Relaxed structures: CdHgSe2

Biaxial strain was applied to CdHgSe2 in the (0001) plane. Positive strain is tensile. Indices refer to the conventional cell of the ordered crystal (R3m). On the cubic axes of the simpler crystal in which Cd and Hg aren't told apart, (0001) is of the type {111}. The atoms and the rest of the lattice relaxed, so that the only stress is the imposed one.

CdHgSe2 (R3m), relaxed in PBE+D3(BJ) (VASP):
{"group": "R3m", "cell": {"a": 4.355, "c": 21.262}, "sites": [["Cd", "3a", 0, 0, 0.9994], ["Hg", "3a", 0, 0, 0.5002], ["Se", "3a", 0, 0, 0.1243], ["Se", "3a", 0, 0, 0.626]]}

CdHgSe2 (R3m), relaxed in LDA (SIESTA):
{"group": "R3m", "cell": {"a": 4.306, "c": 20.856}, "sites": [["Cd", "3a", 0, 0, 0.9993], ["Hg", "3a", 0, 0, 0.4994], ["Se", "3a", 0, 0, 0.1249], ["Se", "3a", 0, 0, 0.6264]]}

CdHgSe2 (R3m), -1% biaxial strain in the (0001) plane, relaxed in r2SCAN (VASP):
{"group": "R3m", "cell": {"a": 4.32, "c": 21.512}, "sites": [["Cd", "3a", 0, 0, 0.9999], ["Hg", "3a", 0, 0, 0.499], ["Se", "3a", 0, 0, 0.3748], ["Se", "3a", 0, 0, 0.8763]]}

CdHgSe2 (R3m), -1% biaxial strain in the (0001) plane, relaxed in PBEsol (GPAW):
{"group": "R3m", "cell": {"a": 4.282, "c": 21.332}, "sites": [["Cd", "3a", 0, 0, 0.0001], ["Hg", "3a", 0, 0, 0.5011], ["Se", "3a", 0, 0, 0.1234], ["Se", "3a", 0, 0, 0.6254]]}

CdHgSe2 (R3m), -1% biaxial strain in the (0001) plane, relaxed in PBE+D3(BJ) (VASP):
{"group": "R3m", "cell": {"a": 4.311, "c": 21.467}, "sites": [["Cd", "3a", 0, 0, 0.9999], ["Hg", "3a", 0, 0, 0.499], ["Se", "3a", 0, 0, 0.3748], ["Se", "3a", 0, 0, 0.8764]]}

CdHgSe2 (R3m), -1% biaxial strain in the (0001) plane, relaxed in LDA (SIESTA):
{"group": "R3m", "cell": {"a": 4.263, "c": 21.096}, "sites": [["Cd", "3a", 0, 0, 0.0001], ["Hg", "3a", 0, 0, 0.5004], ["Se", "3a", 0, 0, 0.124], ["Se", "3a", 0, 0, 0.6255]]}

CdHgSe2 (R3m), -2% biaxial strain in the (0001) plane, relaxed in r2SCAN (VASP):
{"group": "R3m", "cell": {"a": 4.277, "c": 21.713}, "sites": [["Cd", "3a", 0, 0, 0.9992], ["Hg", "3a", 0, 0, 0.4981], ["Se", "3a", 0, 0, 0.3756], ["Se", "3a", 0, 0, 0.8771]]}

CdHgSe2 (R3m), -2% biaxial strain in the (0001) plane, relaxed in PBEsol (GPAW):
{"group": "R3m", "cell": {"a": 4.238, "c": 21.53}, "sites": [["Cd", "3a", 0, 0, 0.9992], ["Hg", "3a", 0, 0, 0.4981], ["Se", "3a", 0, 0, 0.3754], ["Se", "3a", 0, 0, 0.8774]]}

CdHgSe2 (R3m), -2% biaxial strain in the (0001) plane, relaxed in PBE+D3(BJ) (VASP):
{"group": "R3m", "cell": {"a": 4.267, "c": 21.676}, "sites": [["Cd", "3a", 0, 0, 0.9991], ["Hg", "3a", 0, 0, 0.4981], ["Se", "3a", 0, 0, 0.3756], ["Se", "3a", 0, 0, 0.8772]]}

CdHgSe2 (R3m), -2% biaxial strain in the (0001) plane, relaxed in LDA (SIESTA):
{"group": "R3m", "cell": {"a": 4.22, "c": 21.336}, "sites": [["Cd", "3a", 0, 0, 0.0009], ["Hg", "3a", 0, 0, 0.5014], ["Se", "3a", 0, 0, 0.1231], ["Se", "3a", 0, 0, 0.6246]]}

CdHgSe2 (R3m), -3% biaxial strain in the (0001) plane, relaxed in r2SCAN (VASP):
{"group": "R3m", "cell": {"a": 4.233, "c": 21.916}, "sites": [["Cd", "3a", 0, 0, 0.0015], ["Hg", "3a", 0, 0, 0.5027], ["Se", "3a", 0, 0, 0.1222], ["Se", "3a", 0, 0, 0.6237]]}

CdHgSe2 (R3m), -3% biaxial strain in the (0001) plane, relaxed in PBEsol (GPAW):
{"group": "R3m", "cell": {"a": 4.195, "c": 21.735}, "sites": [["Cd", "3a", 0, 0, 0.0015], ["Hg", "3a", 0, 0, 0.5028], ["Se", "3a", 0, 0, 0.1219], ["Se", "3a", 0, 0, 0.6239]]}

CdHgSe2 (R3m), -3% biaxial strain in the (0001) plane, relaxed in PBE+D3(BJ) (VASP):
{"group": "R3m", "cell": {"a": 4.224, "c": 21.886}, "sites": [["Cd", "3a", 0, 0, 0.0016], ["Hg", "3a", 0, 0, 0.5028], ["Se", "3a", 0, 0, 0.122], ["Se", "3a", 0, 0, 0.6236]]}

CdHgSe2 (R3m), -3% biaxial strain in the (0001) plane, relaxed in LDA (SIESTA):
{"group": "R3m", "cell": {"a": 4.177, "c": 21.574}, "sites": [["Cd", "3a", 0, 0, 0.9983], ["Hg", "3a", 0, 0, 0.4976], ["Se", "3a", 0, 0, 0.3763], ["Se", "3a", 0, 0, 0.8778]]}

CdHgSe2 (R3m), -3% biaxial strain in the (0001) plane, other dimensions held, relaxed in r2SCAN (VASP):
{"group": "R3m", "cell": {"a": 4.233, "c": 21.316}, "sites": [["Cd", "3a", 0, 0, 0.0005], ["Hg", "3a", 0, 0, 0.5017], ["Se", "3a", 0, 0, 0.1231], ["Se", "3a", 0, 0, 0.6247]]}

CdHgSe2 (R3m), -3% biaxial strain in the (0001) plane, other dimensions held, relaxed in PBEsol (GPAW):
{"group": "R3m", "cell": {"a": 4.195, "c": 21.136}, "sites": [["Cd", "3a", 0, 0, 0.0005], ["Hg", "3a", 0, 0, 0.5018], ["Se", "3a", 0, 0, 0.1227], ["Se", "3a", 0, 0, 0.625]]}

CdHgSe2 (R3m), -3% biaxial strain in the (0001) plane, other dimensions held, relaxed in PBE+D3(BJ) (VASP):
{"group": "R3m", "cell": {"a": 4.224, "c": 21.263}, "sites": [["Cd", "3a", 0, 0, 0.0006], ["Hg", "3a", 0, 0, 0.5017], ["Se", "3a", 0, 0, 0.123], ["Se", "3a", 0, 0, 0.6248]]}

CdHgSe2 (R3m), -3% biaxial strain in the (0001) plane, other dimensions held, relaxed in LDA (SIESTA):
{"group": "R3m", "cell": {"a": 4.177, "c": 20.86}, "sites": [["Cd", "3a", 0, 0, 0.9996], ["Hg", "3a", 0, 0, 0.4989], ["Se", "3a", 0, 0, 0.3748], ["Se", "3a", 0, 0, 0.8767]]}
